Relaxed structures: LaPdZn

In LaPdZn, one La atom in 9 was replaced by Y or Hf. All runs used one cell of 27 atoms, in which the atoms and the lattice relaxed.

LaPdZn (P31m), relaxed in r2SCAN:
{"group": "P31m", "cell": {"a": 7.477, "c": 4.05}, "sites": [["La", "3c", 0, 0.4125, 0.9998], ["Pd", "1a", 0, 0, 0.0004], ["Pd", "2b", "1/3", "2/3", 0.5], ["Zn", "3c", 0, 0.7669, 0.5001]]}

LaPdZn (P31m), relaxed in PBEsol:
{"group": "P31m", "cell": {"a": 7.355, "c": 4.029}, "sites": [["La", "3c", 0, 0.4121, 0.0002], ["Pd", "1a", 0, 0, 0.9996], ["Pd", "2b", "1/3", "2/3", 0.5], ["Zn", "3c", 0, 0.7638, 0.4999]]}

LaPdZn (P31m), relaxed in HSE06:
{"group": "P31m", "cell": {"a": 7.547, "c": 4.036}, "sites": [["La", "3c", 0, 0.411, 0.0002], ["Pd", "1a", 0, 0, 0], ["Pd", "2b", "1/3", "2/3", 0.4997], ["Zn", "3c", 0, 0.7637, 0.5]]}

LaPdZn (P31m), relaxed in HISS:
{"group": "P31m", "cell": {"a": 7.563, "c": 4.034}, "sites": [["La", "3c", 0, 0.4111, 0], ["Pd", "1a", 0, 0, 0.9996], ["Pd", "2b", "1/3", "2/3", 0.5004], ["Zn", "3c", 0, 0.7648, 0.4999]]}

Y substituting for La in LaPdZn (P31m), 1 in 9, relaxed in r2SCAN:
27
Lattice="-3.7262 6.4619 4.0275 -3.7262 -6.4619 4.0275 7.4467 0 4.0222" pbc="T T T"
Zn 0.892 -1.465 1.99
Zn -1.716 0 2.014
Zn 0.892 1.465 1.99
La -1.521 -2.68 4.03
La 3.068 0 4.017
La -1.521 2.68 4.03
Pd -0.021 0 4.06
Pd -0.02 -4.356 6.003
Pd 3.73 -2.159 6.04
Pd 3.73 2.159 6.04
Pd -0.02 4.356 6.003
Pd -3.735 -2.12 6.075
Zn 0.874 -1.513 6.05
Zn -1.796 0 6.091
Zn 0.874 1.513 6.05
Pd -3.735 2.12 6.075
La 2.192 -3.798 8.046
Y -4.435 0 8.044
La 2.192 3.798 8.046
La -1.542 -2.657 8.051
Pd 0.008 0 8.058
La 3.08 0 8.068
La -1.542 2.657 8.051
Zn -1.813 0 10.013
Zn 0.904 -1.499 10.074
Zn 0.904 1.499 10.074
Pd -0.002 0 12.038

Y substituting for La in LaPdZn (P31m), 1 in 9, relaxed in PBEsol:
27
Lattice="-3.6689 6.3593 4.004 -3.6689 -6.3593 4.004 7.3335 0 3.9998" pbc="T T T"
Zn 0.885 -1.47 1.98
Zn -1.721 0 2.002
Zn 0.885 1.47 1.98
La -1.499 -2.63 4.008
Pd -0.017 0 4.032
La 3.017 0 3.992
La -1.499 2.63 4.008
Pd -0.014 -4.275 5.97
Pd -3.675 -2.1 6.038
Pd 3.674 -2.121 6.005
Zn 0.871 -1.511 6.013
Zn 0.871 1.511 6.013
Pd -3.675 2.1 6.038
Pd 3.674 2.121 6.005
Pd -0.014 4.275 5.97
Zn -1.784 0 6.054
La 2.161 -3.741 7.999
La -1.514 -2.617 8.003
Y -4.366 0 7.997
Pd 0.009 0 8.012
La 3.025 0 8.023
La -1.514 2.617 8.003
La 2.161 3.741 7.999
Zn 0.897 -1.497 10.017
Zn -1.797 0 9.958
Zn 0.897 1.497 10.017
Pd -0.003 0 11.975

Y substituting for La in LaPdZn (P31m), 1 in 9, relaxed in HSE06:
27
Lattice="-3.7638 6.5106 4.0206 -3.7638 -6.5106 4.0206 7.518 0 4.0117" pbc="T T T"
Zn 0.909 -1.509 1.989
Zn -1.768 0 2.012
Zn 0.909 1.509 1.989
La -1.532 -2.697 4.02
Pd -0.026 0 4.044
La 3.08 0 4.004
La -1.532 2.697 4.02
Pd -0.021 -4.387 5.992
Pd 3.761 -2.175 6.026
Zn 0.893 -1.545 6.031
Zn 0.893 1.545 6.031
Pd 3.761 2.175 6.026
Pd -0.021 4.387 5.992
Pd -3.774 -2.139 6.067
Zn -1.832 0 6.068
Pd -3.774 2.139 6.067
La 2.215 -3.832 8.031
La -1.552 -2.666 8.036
Y -4.482 0 8.031
Pd 0.006 0 8.034
La -1.552 2.666 8.036
La 2.215 3.832 8.031
La 3.093 0 8.053
Zn -1.839 0 10.002
Zn 0.913 -1.527 10.055
Zn 0.913 1.527 10.055
Pd 0.004 0 12.026

Y substituting for La in LaPdZn (P31m), 1 in 9, relaxed in HISS:
27
Lattice="-3.7713 6.5231 4.0195 -3.7713 -6.5231 4.0195 7.5327 0 4.0104" pbc="T T T"
Zn 0.906 -1.499 1.987
Zn -1.759 0 2.011
Zn 0.906 1.499 1.987
La -1.535 -2.703 4.02
Pd -0.03 0 4.049
La 3.086 0 4.004
La -1.535 2.703 4.02
Pd -0.024 -4.401 5.989
Pd 3.768 -2.179 6.024
Zn 0.893 -1.542 6.033
Zn 0.893 1.542 6.033
Pd 3.768 2.179 6.024
Pd -0.024 4.401 5.989
Pd -3.783 -2.141 6.067
Zn -1.831 0 6.07
Pd -3.783 2.141 6.067
La 2.22 -3.841 8.028
La -1.555 -2.671 8.034
Y -4.493 0 8.028
Pd 0.008 0 8.031
La -1.555 2.671 8.034
La 2.22 3.841 8.028
La 3.102 0 8.051
Zn 0.914 -1.525 10.049
Zn -1.838 0 9.995
Zn 0.914 1.525 10.049
Pd 0.004 0 12.014

Hf substituting for La in LaPdZn (P31m), 1 in 9, relaxed in r2SCAN:
27
Lattice="-3.7068 6.4403 3.9938 -3.7068 -6.4403 3.9938 7.4287 0 4.008" pbc="T T T"
Zn 0.905 -1.433 1.995
Zn -1.655 0 2.003
Zn 0.905 1.433 1.995
La -1.522 -2.683 4.03
La 3.095 0 3.991
La -1.522 2.683 4.03
Pd -0.034 0 4.09
Pd -0.043 -4.477 5.838
Pd -0.043 4.477 5.838
Pd 3.729 -2.173 6.006
Zn 0.917 -1.54 6.003
Zn 0.917 1.54 6.003
Pd 3.729 2.173 6.006
Pd -3.77 -2.005 6.147
Zn -1.847 0 6.122
Pd -3.77 2.005 6.147
Pd -7.338 0 7.935
La 2.208 -3.799 7.997
La -1.505 -2.664 7.962
Hf -4.53 0 7.97
Pd 0.071 0 7.966
La 3.101 0 8.027
La -1.505 2.664 7.962
La 2.208 3.799 7.997
Zn -1.781 0 9.878
Zn 0.934 -1.498 9.995
Zn 0.934 1.498 9.995

Hf substituting for La in LaPdZn (P31m), 1 in 9, relaxed in PBEsol:
27
Lattice="-3.6557 6.3363 3.9693 -3.6557 -6.3363 3.9693 7.323 0 3.9803" pbc="T T T"
Zn 0.889 -1.443 1.985
Zn -1.674 0 1.989
Zn 0.889 1.443 1.985
La -1.513 -2.627 4.009
La 3.041 0 3.956
La -1.513 2.627 4.009
Pd -0.033 0 4.06
Pd -0.031 -4.369 5.814
Pd -0.031 4.369 5.814
Pd 3.682 -2.126 5.965
Zn 0.908 -1.542 5.959
Zn 0.908 1.542 5.959
Pd 3.682 2.126 5.965
Pd -3.713 -2.011 6.098
Zn -1.84 0 6.083
Pd -3.713 2.011 6.098
La 2.176 -3.742 7.94
La -1.478 -2.621 7.911
Pd -7.237 0 7.894
Hf -4.437 0 7.926
Pd 0.067 0 7.912
La -1.478 2.621 7.911
La 2.176 3.742 7.94
La 3.043 0 7.981
Zn -1.769 0 9.817
Zn 0.922 -1.491 9.933
Zn 0.922 1.491 9.933

Hf substituting for La in LaPdZn (P31m), 1 in 9, relaxed in HSE06:
27
Lattice="-3.7418 6.4853 3.9864 -3.7418 -6.4853 3.9864 7.499 0 4.0007" pbc="T T T"
Zn 0.919 -1.479 1.983
Zn -1.71 0 1.994
Zn 0.919 1.479 1.983
La -1.53 -2.7 4.017
La 3.105 0 3.968
La -1.53 2.7 4.017
Pd -0.041 0 4.065
Pd -0.041 -4.495 5.828
Pd -0.041 4.495 5.828
Pd 3.761 -2.18 5.994
Zn 0.931 -1.558 5.99
Zn 0.931 1.558 5.99
Pd 3.761 2.18 5.994
Pd -3.798 -2.032 6.139
Zn -1.868 0 6.107
Pd -3.798 2.032 6.139
Pd -7.399 0 7.926
La 2.234 -3.826 7.982
La -1.511 -2.676 7.953
Hf -4.569 0 7.958
Pd 0.075 0 7.962
La 3.114 0 8.028
La -1.511 2.676 7.953
La 2.234 3.826 7.982
Zn -1.809 0 9.867
Zn 0.948 -1.532 9.985
Zn 0.948 1.532 9.985

Hf substituting for La in LaPdZn (P31m), 1 in 9, relaxed in HISS:
27
Lattice="-3.7457 6.4993 3.9827 -3.7457 -6.4993 3.9827 7.5108 0 4.0005" pbc="T T T"
Zn 0.918 -1.465 1.976
Zn -1.691 0 1.993
Zn 0.918 1.465 1.976
La -1.527 -2.708 4.016
La 3.109 0 3.968
La -1.527 2.708 4.016
Pd -0.044 0 4.074
Pd -0.045 -4.514 5.822
Pd -0.045 4.514 5.822
Pd 3.767 -2.185 5.992
Zn 0.935 -1.554 5.995
Zn 0.935 1.554 5.995
Pd 3.767 2.185 5.992
Pd -3.802 -2.033 6.136
Zn -1.869 0 6.113
Pd -3.802 2.033 6.136
La -1.512 -2.684 7.949
Pd -7.412 0 7.902
Hf -4.581 0 7.948
La -1.512 2.684 7.949
La 2.24 -3.836 7.975
Pd 0.081 0 7.96
La 3.127 0 8.027
La 2.24 3.836 7.975
Zn -1.81 0 9.851
Zn 0.955 -1.535 9.975
Zn 0.955 1.535 9.975
